Relaxed structures: Pt5Al

Films of Pt5Al were cut with (100) or (110) faces. Each has the bulk's composition, and bare surfaces. Indices refer to the conventional cell of the ordered crystal (C2/m). On the cubic axes of the simpler crystal in which Al and Pt aren't told apart, (100) is of the type {100} and (110) is of the type {331}. The in-plane lattice was held at the bulk's, and all atoms relaxed.

Pt5Al (C2/m), relaxed in PBEsol:
{"group": "C2/m", "cell": {"a": 11.844, "b": 2.8, "c": 5.523, "beta": 104.56}, "sites": [["Al", "2c", 0, 0, 0.5], ["Pt", "2a", 0, 0, 0], ["Pt", "4i", 0.1577, 0.5, 0.8205], ["Pt", "4i", 0.1645, 0.5, 0.3335]]}

The (100) surface of Pt5Al (C2/m), 11.5 Å film, relaxed in r2SCAN:
12
Lattice="2.8176 0 0 0 5.5516 0 0 0 22.4949" pbc="T T F"
Pt 0 0.018 6.638
Pt 0 2.94 6.603
Pt 1.409 1.499 8.373
Al 1.409 4.269 8.38
Pt 0 2.96 10.186
Pt 0 0.126 10.251
Pt 1.409 4.355 12.244
Pt 1.409 1.521 12.309
Al 0 0.212 14.115
Pt 0 2.982 14.122
Pt 1.409 1.541 15.892
Pt 1.409 4.464 15.856

The (100) surface of Pt5Al (C2/m), 11.5 Å film, relaxed in PBEsol:
12
Lattice="2.8 0 0 0 5.5227 0 0 0 22.4949" pbc="T T F"
Pt 0 0.035 6.641
Pt 0 2.932 6.611
Pt 1.4 1.499 8.383
Al 1.4 4.255 8.389
Pt 0 2.941 10.201
Pt 0 0.129 10.258
Pt 1.4 4.329 12.236
Pt 1.4 1.517 12.294
Al 0 0.203 14.106
Pt 0 2.959 14.112
Pt 1.4 1.526 15.884
Pt 1.4 4.423 15.853

The (110) surface of Pt5Al (C2/m), 10.9 Å film, relaxed in r2SCAN:
24
Lattice="5.5516 -0.0099 0 -1.5043 5.9228 0 0 0 23.0211" pbc="T T F"
Pt 2.689 4.499 6.65
Pt -0.033 4.566 6.662
Pt -0.006 0.727 7.322
Al 2.807 0.639 7.398
Pt 4.076 2.718 8.239
Pt 1.372 2.778 8.248
Pt 2.708 5.056 9.288
Pt -0.008 5.175 9.276
Pt -0.01 1.359 10.1
Al 2.78 1.359 10.125
Pt 4.093 3.391 11.1
Pt 1.368 3.469 11.092
Pt 2.673 5.781 11.929
Pt -0.051 5.859 11.921
Pt 0.004 1.978 12.921
Al 2.766 1.968 12.896
Pt 4.05 4.076 13.745
Pt 1.334 4.194 13.733
Pt 4.174 0.55 14.773
Pt 1.47 0.61 14.782
Al 2.738 2.689 15.623
Pt 0 2.61 15.699
Pt 4.074 4.684 16.359
Pt 1.352 4.751 16.371

The (110) surface of Pt5Al (C2/m), 10.9 Å film, relaxed in PBEsol:
24
Lattice="5.5227 -0.0013 0 -1.4874 5.9005 0 0 0 23.0211" pbc="T T F"
Pt -0.035 4.544 6.688
Pt 2.681 4.499 6.682
Pt 0.003 0.728 7.379
Al 2.781 0.665 7.393
Pt 4.064 2.74 8.266
Pt 1.363 2.798 8.279
Pt -0.013 5.146 9.292
Pt 2.695 5.056 9.304
Pt -0.006 1.355 10.119
Al 2.764 1.357 10.128
Pt 4.076 3.401 11.093
Pt 1.362 3.47 11.086
Pt -0.041 5.825 11.929
Pt 2.673 5.755 11.935
Pt 0.005 1.971 12.902
Al 2.758 1.967 12.893
Pt 4.047 4.079 13.729
Pt 1.339 4.169 13.717
Pt 4.159 0.526 14.742
Pt 1.458 0.585 14.756
Pt -0.004 2.598 15.642
Al 2.741 2.66 15.628
Pt 1.354 4.727 16.339
Pt 4.069 4.681 16.333
